Crystal record: Sr2Pt2InSi (P4mm)

Sr2Pt2InSi was modelled from Sr2Ir2InSi (P4mm) by replacing Ir by Pt.

We optimised the atoms and lattice with plane-wave r2SCAN in our DFT code, keeping the symmetry. For comparison we relaxed it with the hybrid HSE06 (our DFT code).

Computing times, on virtual CPUs of a shared AMD EPYC server
Method | k-points | One run
r2SCAN (our DFT code) | 9×9×5 | 54 s on 1 CPU
r2SCAN+SOC (our DFT code) | 9×9×5 | 1.9 min on 1 CPU
HSE06 (our DFT code) | 7×7×4 | 56 s on 4 CPUs
HSEsol+SOC (our DFT code) | 7×7×4 | 2.2 min on 12 CPUs
One run is the wall time to compute the 6-atom cell from scratch, at fixed geometry with those k-points, plus any analysis of its bands, orbitals and charges, which differs between methods.

A machine-learned potential finds that this structure, once disturbed, distorts and gains at least 27 meV per atom. The plasma energy is the unscreened one, from the bands' slopes on the Fermi surface, which was sampled on a fine grid of its own, and not on the k-mesh. It is not the plasmon's energy, which is shifted by transitions between bands. Among metals that have been measured, Drude fits to optical data mostly come within 10% of such values for simple and noble metals. They are up to about 40% lower for transition metals and their compounds, and lower still for strongly correlated ones. The mean over directions is a root mean square, and can be far from the value in any one direction: here the values in the basal plane and along c differ by a factor of up to 1.6. Spin-orbit coupling can matter with Pt: in tests on metals with 5d elements, it lowered the plasma energy by 5% typically and 17% at most. The product ρλ of resistivity and mean free path follows from the Fermi surface alone, which was sampled on a fine grid of its own, and not on the k-mesh. It assumes one mean free path λ for all electrons, and gives neither ρ nor λ by itself. The smaller it is, the less resistivity a thin film's or wire's surfaces add. As a guide to real films it is rough: among metals that have been measured, fits to resistivity against thickness match it for some, and are larger for most, at times tenfold. The mean over directions is a harmonic one, and can be far from the value in any one direction: here the values in the basal plane and along c differ by a factor of up to 2.4. Spin-orbit coupling can matter with Pt: in tests on W and Pt, it raised ρλ by 10 to 25%. HSE06 tends to make a metal's bands too wide and its moments too large, so a GGA is often nearer to measurement.

Method | Formation energy (eV/atom) | Volume per atom (Å³) | Drude plasma energy (mean over directions), in eV | Resistivity times mean free path, ρλ (mean over directions), in 10⁻¹⁶ Ω m²
r2SCAN | −0.756 | 25.20 | 4.25 | 15.1
HSE06 | −0.741 | 25.46 | n/a | n/a

It has no band gap in r2SCAN. It has none in HSE06 or HSEsol+SOC either. VdW-DF2 in the program VASP disagrees on the volume per atom, giving 27.63 Å³.

At 0 K, PBEsol in our DFT code finds a vibration that is very soft or unstable.

data_Sr2Pt2InSi
_symmetry_space_group_name_H-M 'P4mm'
_symmetry_Int_Tables_number 99
_cell_length_a 4.542
_cell_length_b 4.542
_cell_length_c 7.331
_cell_angle_alpha 90
_cell_angle_beta 90
_cell_angle_gamma 90
loop_
_atom_site_label
_atom_site_fract_x
_atom_site_fract_y
_atom_site_fract_z
Si1 0.5 0.5 0.8384
Sr1 0 0 0.9979
Sr2 0.5 0.5 0.3627
In1 0 0 0.488
Pt1 0 0.5 0.7032